Relaxed structures: GeSi9C4

One point defect at a time was put into GeSi9C4: C vacancy (site 1 of 4); C-on-Si antisite (site 9 of 9); Si interstitial. The perfect cell has 42 atoms. Its lattice was held, and the atoms relaxed.

GeSi9C4 (Cm), relaxed in PBEsol:
{"group": "Cm", "cell": {"a": 15.129, "b": 3.332, "c": 8.497, "beta": 113.59}, "sites": [["C", "2a", 0.0686, 0.5, 0.4789], ["C", "2a", 0.2058, 0.5, 0.8884], ["C", "2a", 0.3711, 0.5, 0.2993], ["C", "2a", 0.4302, 0, 0.7934], ["Ge", "2a", 0.3137, 0, 0.358], ["Si", "2a", 0.0717, 0.5, 0.2562], ["Si", "2a", 0.1455, 0, 0.9131], ["Si", "2a", 0.15, 0, 0.1874], ["Si", "2a", 0.1989, 0.5, 0.6564], ["Si", "2a", 0.2999, 0, 0.6275], ["Si", "2a", 0.3375, 0.5, 0.0569], ["Si", "2a", 0.4279, 0, 0.0141], ["Si", "2a", 0.4819, 0.5, 0.7429], ["Si", "2a", 0.4973, 0.5, 0.4776]]}

A neutral C vacancy (site 1 of 4) in GeSi9C4 (Cm), 42-atom cell, relaxed in r2SCAN:
41
Lattice="-3.2274 0 7.8187 -7.5143 -5.0913 0.0617 7.5143 -5.0913 -0.0617" pbc="T T T"
Si -2.512 -6.788 0.679
Si 4.894 -5.074 0.751
Si -2.62 -3.412 0.812
C -3.516 -5.141 0.93
C 3.998 -3.345 0.868
C 0.414 -8.434 1.591
C 0.414 -5.143 1.591
C 0.357 -1.697 1.606
Si -0.6 -6.788 1.965
Si -8.089 -5.05 2.044
Si -0.575 -3.436 1.982
Si 3.887 -6.788 2.378
Si -4.154 -5.066 2.748
Si 3.36 -3.42 2.686
Si 1.855 -5.232 2.835
Si -5.659 -3.253 2.897
Si -5.76 -6.788 2.963
C -2.748 -8.504 4.108
Si -1.688 -6.788 4.056
C -2.748 -5.073 4.108
Si -1.608 -3.404 4.108
C -2.627 -1.697 4.135
Si -9.123 -5.082 4.169
Ge 0.768 -5.122 4.977
Ge -6.746 -3.364 5.039
Ge -6.79 -6.788 5.076
C -0.348 -6.788 5.361
C -7.809 -5.068 5.532
C -0.295 -3.417 5.47
Si -3.506 -1.697 5.837
Si -3.53 -8.518 5.872
Si -3.53 -5.059 5.872
Si -4.887 -6.788 6.362
Si 2.59 -5.135 6.4
Si -4.924 -3.35 6.462
Si -0.403 -6.788 7.271
Si -8.158 -5.079 7.418
Si -0.644 -3.406 7.357
Si -2.054 -8.409 7.671
Si -2.054 -5.168 7.671
Si -2.121 -1.697 7.683

A neutral C vacancy (site 1 of 4) in GeSi9C4 (Cm), 42-atom cell, relaxed in PBEsol:
41
Lattice="-3.2931 0 7.8329 -7.5639 -4.9977 0.1044 7.5639 -4.9977 -0.1044" pbc="T T T"
Si -2.567 -6.664 0.731
Si 5.037 -4.943 0.715
Si -2.527 -3.386 0.819
C 4.009 -3.31 0.858
C -3.555 -5.019 0.963
C 0.419 -8.244 1.607
C 0.419 -5.083 1.607
C 0.349 -1.666 1.601
Si -0.639 -6.664 1.998
Si -0.527 -3.407 2.011
Si 4.079 -6.664 2.105
Si -8.091 -4.923 2.116
Si 3.347 -3.466 2.674
Si -4.217 -4.864 2.779
Si 1.83 -7.95 2.867
Si 1.83 -5.377 2.867
Si -5.804 -6.664 3
C -2.648 -1.666 4.046
C -2.805 -8.364 4.118
Si -1.755 -6.664 4.081
C -2.805 -4.964 4.118
Si -1.642 -3.344 4.106
Si -9.206 -4.985 4.21
Ge 0.683 -5.017 4.966
Ge -6.889 -6.664 5.121
Ge -6.881 -3.312 5.071
C -0.43 -6.664 5.409
C -0.362 -3.343 5.503
C -7.926 -4.987 5.607
Si -3.529 -1.666 5.755
Si -3.593 -8.375 5.874
Si -3.593 -4.952 5.874
Si -4.978 -6.664 6.414
Si 2.552 -5.076 6.358
Si -5.012 -3.254 6.463
Si -0.373 -6.664 7.326
Si -0.685 -3.373 7.372
Si -8.249 -4.956 7.476
Si -2.159 -8.192 7.693
Si -2.159 -5.135 7.693
Si -2.221 -1.666 7.684

A neutral C-on-Si antisite (site 9 of 9) in GeSi9C4 (Cm), 42-atom cell, relaxed in r2SCAN:
42
Lattice="-3.2274 0 7.8187 -7.5143 -5.0913 0.0617 7.5143 -5.0913 -0.0617" pbc="T T T"
Si 5.051 -5.112 0.576
Si -2.463 -3.373 0.638
Si -2.484 -6.788 0.658
C -3.477 -5.094 0.849
C 4.037 -3.391 0.788
C 4.063 -6.788 0.896
C 0.341 -1.697 1.508
C 0.367 -8.496 1.628
C 0.367 -5.081 1.628
Si -0.583 -6.788 1.994
Si -0.61 -3.375 1.999
Si -8.124 -5.11 2.061
Si 3.387 -3.4 2.636
Si -4.127 -5.086 2.698
Si -5.704 -6.788 2.841
Si 3.369 -6.788 2.766
Si 1.818 -5.085 2.884
Si -5.696 -3.401 2.946
C -2.715 -8.475 4.094
Si -1.634 -6.788 4.097
C -2.715 -5.102 4.094
Si -9.182 -5.105 4.214
Si -1.668 -3.381 4.153
C -2.807 -1.697 4.418
Ge -6.756 -6.788 5.001
Ge 0.822 -5.129 5.024
Ge -6.692 -3.356 5.086
C -0.261 -3.424 5.449
C -0.298 -6.788 5.47
C -7.775 -5.061 5.511
Si -3.5 -8.517 5.847
Si -3.5 -5.06 5.847
C -3.51 -1.697 5.947
Si -4.882 -6.788 6.339
Si 2.831 -5.302 6.261
Si -4.683 -3.183 6.323
Si -0.659 -3.38 7.316
Si -0.619 -6.788 7.39
Si -8.174 -5.106 7.378
Si -2.221 -1.697 7.509
Si -2.081 -8.483 7.709
Si -2.081 -5.094 7.709

A neutral C-on-Si antisite (site 9 of 9) in GeSi9C4 (Cm), 42-atom cell, relaxed in PBEsol:
42
Lattice="-3.2931 0 7.8329 -7.5639 -4.9977 0.1044 7.5639 -4.9977 -0.1044" pbc="T T T"
Si 5.089 -5.018 0.55
Si -2.497 -6.664 0.682
Si -2.475 -3.311 0.654
C 4.069 -3.332 0.765
C 4.094 -6.664 0.887
C -3.495 -4.998 0.869
C 0.328 -1.666 1.487
C 0.357 -8.34 1.617
C 0.357 -4.987 1.617
Si -0.588 -6.664 2.01
Si -0.617 -3.312 2.017
Si -8.181 -5.018 2.122
Si 3.431 -3.339 2.601
Si 3.42 -6.664 2.748
Si -4.133 -4.99 2.705
Si -5.784 -6.664 2.87
Si 1.792 -4.989 2.881
Si -5.772 -3.341 2.985
C -2.753 -8.319 4.095
Si -1.669 -6.664 4.106
C -2.753 -5.009 4.095
Si -1.709 -3.315 4.162
Si -9.273 -5.015 4.266
C -2.853 -1.666 4.449
Ge -6.856 -6.664 5.03
Ge 0.783 -5.036 5.026
Ge -6.781 -3.293 5.13
C -0.343 -6.664 5.486
C -0.304 -3.363 5.46
C -7.868 -4.967 5.564
Si -3.556 -8.352 5.836
Si -3.556 -4.976 5.836
C -3.542 -1.666 5.934
Si 2.818 -5.213 6.241
Si -4.746 -3.117 6.346
Si -4.969 -6.664 6.364
Si -0.682 -3.316 7.319
Si -0.638 -6.664 7.397
Si -8.246 -5.013 7.424
Si -2.309 -1.666 7.509
Si -2.17 -8.325 7.714
Si -2.17 -5.002 7.714

A neutral Si interstitial in GeSi9C4 (Cm), 42-atom cell, relaxed in r2SCAN:
43
Lattice="-3.2274 0 7.8187 -7.5143 -5.0913 0.0617 7.5143 -5.0913 -0.0617" pbc="T T T"
Si 1.299 -1.685 0.112
C 4.123 -6.777 0.337
Si 5.08 -5.09 0.497
Si -2.475 -6.777 0.647
Si -2.434 -3.372 0.558
C 4.096 -3.41 0.809
C -3.418 -5.052 0.87
C 0.261 -8.542 1.544
C 0.261 -5.011 1.544
Si 2.966 -6.777 1.746
C 0.419 -1.685 1.742
Si -0.598 -6.777 1.919
Si -0.629 -3.319 1.993
Si -8.144 -5.143 2.055
Si 3.404 -3.433 2.626
Si 1.756 -5.082 2.74
Si -4.11 -5.029 2.688
Si -5.758 -3.38 2.802
Si -5.628 -6.777 3.016
Si 3.259 -6.777 3.877
C -2.69 -8.489 4.047
Si -1.662 -6.777 3.961
C -2.69 -5.064 4.047
Si -9.103 -5.095 4.216
Si -1.589 -3.367 4.154
C -2.479 -1.685 4.491
Ge 0.77 -5.077 4.912
Ge -6.744 -3.385 4.974
Ge -6.739 -6.777 5.102
C -0.325 -6.777 5.265
C -0.261 -3.404 5.492
C -7.775 -5.058 5.554
Si -3.466 -8.478 5.781
Si -3.466 -5.075 5.781
Si 2.7 -5.105 6.189
Si -3.296 -1.685 6.186
Si -4.815 -3.356 6.251
Si -4.827 -6.777 6.359
Si -0.668 -6.777 7.089
Si -8.087 -5.046 7.425
Si -0.572 -3.416 7.363
Si -2.11 -8.491 7.669
Si -2.11 -5.062 7.669

A neutral Si interstitial in GeSi9C4 (Cm), 42-atom cell, relaxed in PBEsol:
43
Lattice="-3.2931 0 7.8329 -7.5639 -4.9977 0.1044 7.5639 -4.9977 -0.1044" pbc="T T T"
Si 1.314 -1.654 0.154
C 4.165 -6.652 0.287
Si 5.129 -4.997 0.453
Si -2.435 -3.309 0.558
Si -2.481 -6.652 0.668
C 4.135 -3.348 0.783
C -3.428 -4.958 0.887
C 0.248 -8.382 1.544
C 0.248 -4.922 1.544
Si 2.987 -6.652 1.689
C 0.412 -1.654 1.765
Si -0.598 -6.652 1.933
Si -0.643 -3.26 2.015
Si -8.207 -5.047 2.119
Si 3.442 -3.379 2.588
Si 1.755 -4.988 2.723
Si -4.122 -4.928 2.693
Si -5.809 -3.318 2.828
Si -5.693 -6.652 3.081
Si 3.218 -6.652 3.877
C -2.726 -8.329 4.046
Si -1.699 -6.652 3.952
C -2.726 -4.975 4.046
Si -1.642 -3.306 4.164
Si -9.206 -5 4.269
C -2.55 -1.654 4.502
Ge 0.718 -4.966 4.894
Ge -6.846 -3.34 4.998
Ge -6.842 -6.652 5.161
C -0.368 -6.652 5.253
C -0.323 -3.34 5.514
C -7.887 -4.966 5.618
Si -3.502 -8.322 5.776
Si -3.502 -4.981 5.776
Si 2.674 -5.02 6.137
Si -4.89 -3.286 6.242
Si -3.315 -1.654 6.219
Si -4.899 -6.652 6.389
Si -0.693 -6.652 7.065
Si -0.605 -3.367 7.377
Si -8.169 -4.939 7.481
Si -2.182 -8.322 7.693
Si -2.182 -4.982 7.693
